Relaxed structures: NbAs

Shear strain was applied to NbAs between [001] and [110]. The strain is the decrease of the right angle between them, in hundredths of a radian. Only the atoms relaxed in the strained cells.

NbAs (I41md), relaxed in WC (GPAW):
{"group": "I4_1md", "cell": {"a": 3.443, "c": 11.626}, "sites": [["As", "4a", 0, 0, 0.3328], ["Nb", "4a", 0, 0, 0.7512]]}

NbAs (I41md), relaxed in r2SCAN-L (VASP):
{"group": "I4_1md", "cell": {"a": 3.466, "c": 11.82}, "sites": [["As", "4a", 0, 0, 0.3331], ["Nb", "4a", 0, 0, 0.7509]]}

NbAs (I41md), relaxed in rSCAN (GPAW):
{"group": "I4_1md", "cell": {"a": 3.45, "c": 11.76}, "sites": [["As", "4a", 0, 0, 0.3332], ["Nb", "4a", 0, 0, 0.7508]]}

NbAs (I41md), relaxed in HISS (our DFT code):
{"group": "I4_1md", "cell": {"a": 3.429, "c": 11.622}, "sites": [["As", "4a", 0, 0, 0.333], ["Nb", "4a", 0, 0, 0.751]]}

NbAs (I41md), +1.12% shear strain between [001] and [110], relaxed in r2SCAN (our DFT code):
{"group": "Cc", "cell": {"a": 4.888, "b": 4.888, "c": 6.353, "beta": 111.98}, "sites": [["As", "4a", 0.2073, 0.3765, 0.1663], ["Nb", "4a", 0.1267, 0.1231, 0.5017]]}

NbAs (I41md), +1.12% shear strain between [001] and [110], relaxed in PBEsol (our DFT code):
{"group": "Cc", "cell": {"a": 4.866, "b": 4.866, "c": 6.258, "beta": 112.23}, "sites": [["As", "4a", 0.2066, 0.3767, 0.1654], ["Nb", "4a", 0.1274, 0.1228, 0.5026]]}

NbAs (I41md), +1.12% shear strain between [001] and [110], relaxed in WC (GPAW):
{"group": "Cc", "cell": {"a": 4.869, "b": 4.869, "c": 6.277, "beta": 112.18}, "sites": [["As", "4a", 0.2067, 0.3767, 0.1656], ["Nb", "4a", 0.1273, 0.1228, 0.5024]]}

NbAs (I41md), +1.12% shear strain between [001] and [110], relaxed in r2SCAN-L (VASP):
{"group": "Cc", "cell": {"a": 4.902, "b": 4.902, "c": 6.372, "beta": 111.98}, "sites": [["As", "4a", 0.2073, 0.3766, 0.1663], ["Nb", "4a", 0.1267, 0.123, 0.5017]]}

NbAs (I41md), +1.12% shear strain between [001] and [110], relaxed in HSE06 (our DFT code):
{"group": "Cc", "cell": {"a": 4.864, "b": 4.864, "c": 6.293, "beta": 112.09}, "sites": [["As", "4a", 0.2069, 0.3766, 0.166], ["Nb", "4a", 0.1271, 0.1227, 0.502]]}

NbAs (I41md), +1.12% shear strain between [001] and [110], relaxed in HISS (our DFT code):
{"group": "Cc", "cell": {"a": 4.848, "b": 4.848, "c": 6.273, "beta": 112.09}, "sites": [["As", "4a", 0.2069, 0.3767, 0.1662], ["Nb", "4a", 0.1271, 0.1227, 0.5018]]}

NbAs (I41md), +2.25% shear strain between [001] and [110], relaxed in r2SCAN (our DFT code):
{"group": "Cc", "cell": {"a": 4.889, "b": 4.888, "c": 6.328, "beta": 111.43}, "sites": [["As", "4a", 0.2064, 0.3781, 0.1663], ["Nb", "4a", 0.1276, 0.1211, 0.5017]]}

NbAs (I41md), +2.25% shear strain between [001] and [110], relaxed in PBEsol (our DFT code):
{"group": "Cc", "cell": {"a": 4.866, "b": 4.866, "c": 6.233, "beta": 111.68}, "sites": [["As", "4a", 0.2058, 0.3785, 0.1654], ["Nb", "4a", 0.1282, 0.1209, 0.5026]]}

NbAs (I41md), +2.25% shear strain between [001] and [110], relaxed in WC (GPAW):
{"group": "Cc", "cell": {"a": 4.869, "b": 4.869, "c": 6.252, "beta": 111.62}, "sites": [["As", "4a", 0.2059, 0.3785, 0.1656], ["Nb", "4a", 0.1281, 0.1209, 0.5024]]}

NbAs (I41md), +2.25% shear strain between [001] and [110], relaxed in r2SCAN-L (VASP):
{"group": "Cc", "cell": {"a": 4.903, "b": 4.902, "c": 6.347, "beta": 111.42}, "sites": [["As", "4a", 0.2064, 0.3782, 0.1662], ["Nb", "4a", 0.1276, 0.121, 0.5018]]}

NbAs (I41md), +2.25% shear strain between [001] and [110], relaxed in HSE06 (our DFT code):
{"group": "Cc", "cell": {"a": 4.864, "b": 4.864, "c": 6.267, "beta": 111.54}, "sites": [["As", "4a", 0.206, 0.3783, 0.1661], ["Nb", "4a", 0.128, 0.1208, 0.5019]]}

NbAs (I41md), +2.25% shear strain between [001] and [110], relaxed in HISS (our DFT code):
{"group": "Cc", "cell": {"a": 4.849, "b": 4.848, "c": 6.247, "beta": 111.54}, "sites": [["As", "4a", 0.2061, 0.3783, 0.1662], ["Nb", "4a", 0.1279, 0.1206, 0.5018]]}

NbAs (I41md), +3.38% shear strain between [001] and [110], relaxed in r2SCAN (our DFT code):
{"group": "Cc", "cell": {"a": 4.889, "b": 4.888, "c": 6.302, "beta": 110.87}, "sites": [["As", "4a", 0.2057, 0.3797, 0.1663], ["Nb", "4a", 0.1283, 0.1193, 0.5017]]}

NbAs (I41md), +3.38% shear strain between [001] and [110], relaxed in PBEsol (our DFT code):
{"group": "Cc", "cell": {"a": 4.866, "b": 4.866, "c": 6.208, "beta": 111.12}, "sites": [["As", "4a", 0.2051, 0.3803, 0.1654], ["Nb", "4a", 0.1289, 0.1191, 0.5026]]}

NbAs (I41md), +3.38% shear strain between [001] and [110], relaxed in WC (GPAW):
{"group": "Cc", "cell": {"a": 4.869, "b": 4.869, "c": 6.226, "beta": 111.07}, "sites": [["As", "4a", 0.2053, 0.3802, 0.1656], ["Nb", "4a", 0.1287, 0.1191, 0.5024]]}

NbAs (I41md), +3.38% shear strain between [001] and [110], relaxed in r2SCAN-L (VASP):
{"group": "Cc", "cell": {"a": 4.903, "b": 4.902, "c": 6.322, "beta": 110.87}, "sites": [["As", "4a", 0.2056, 0.3798, 0.1663], ["Nb", "4a", 0.1284, 0.1192, 0.5017]]}

NbAs (I41md), +3.38% shear strain between [001] and [110], relaxed in rSCAN (GPAW):
{"group": "Cc", "cell": {"a": 4.88, "b": 4.879, "c": 6.29, "beta": 110.87}, "sites": [["As", "4a", 0.2057, 0.3797, 0.1663], ["Nb", "4a", 0.1283, 0.1193, 0.5017]]}

NbAs (I41md), +3.38% shear strain between [001] and [110], relaxed in HSE06 (our DFT code):
{"group": "Cc", "cell": {"a": 4.865, "b": 4.864, "c": 6.242, "beta": 110.98}, "sites": [["As", "4a", 0.2053, 0.3799, 0.1661], ["Nb", "4a", 0.1287, 0.119, 0.5019]]}

NbAs (I41md), +3.38% shear strain between [001] and [110], relaxed in HISS (our DFT code):
{"group": "Cc", "cell": {"a": 4.849, "b": 4.848, "c": 6.222, "beta": 110.98}, "sites": [["As", "4a", 0.2054, 0.3799, 0.1662], ["Nb", "4a", 0.1286, 0.1188, 0.5018]]}
